Tetragonal CoCuAl from first principles

CoCuAl was derived from CoAgAl (I4mm; itself made from Al by substitution) by replacing Ag by Cu.

The geometry is from PBEsol (VASP, 500 eV cutoff) under symmetry constraints. Values from the machine-learned potential MACE-MPA-0 follow a separate relaxation.

Computing times, on virtual CPUs of a shared server
Method | k-points | One run
PBEsol (VASP) | 14×14×14 | not given
MS2 (GPAW) | 14×14×14 | 2.1 min on 8 CPUs
MACE-MPA-0 | n/a | under 1 s on 1 CPU
One run is the wall time to compute the 3-atom cell from scratch, at fixed geometry with those k-points, plus any analysis of its bands, orbitals and charges, which differs between methods.

The properties listed below are for a state with no moment on Co. The plasma energy is the unscreened one, from the bands' slopes on the Fermi surface, which was sampled on a fine grid of its own, and not on the k-mesh. It is not the plasmon's energy, which is shifted by transitions between bands. Among metals that have been measured, Drude fits to optical data mostly come within 10% of such values for simple and noble metals. They are up to about 40% lower for transition metals and their compounds, and lower still for strongly correlated ones. The mean over directions is a root mean square. The product ρλ of resistivity and mean free path follows from the Fermi surface alone, which was sampled on a fine grid of its own, and not on the k-mesh. It assumes one mean free path λ for all electrons, and gives neither ρ nor λ by itself. The smaller it is, the less resistivity a thin film's or wire's surfaces add. As a guide to real films it is rough: among metals that have been measured, fits to resistivity against thickness match it for some, and are larger for most, at times tenfold. The mean over directions is a harmonic one.

The crystal is tetragonal, I4mm (No. 107), with a = 2.837 Å, c = 8.595 Å. Its sites are Al 2a (0, 0, 0.674); Co 2a (0, 0, 0.328); Cu 2a (0, 0, 0.998).

Property | PBEsol | MACE-MPA-0
Formation energy (eV/atom) | −0.221 | −0.211
Volume per atom (Å³) | 11.53 | 11.82
Drude plasma energy (mean over directions), in eV | 4.46 | n/a
Resistivity times mean free path, ρλ (mean over directions), in 10⁻¹⁶ Ω m² | 11.9 | n/a

It has no band gap in PBEsol, and the states at the Fermi level are mainly Co d. The force field EAM has no result, as it relaxes the parent to another structure.

At 0 K, PBEsol finds no imaginary vibration at the zone centre.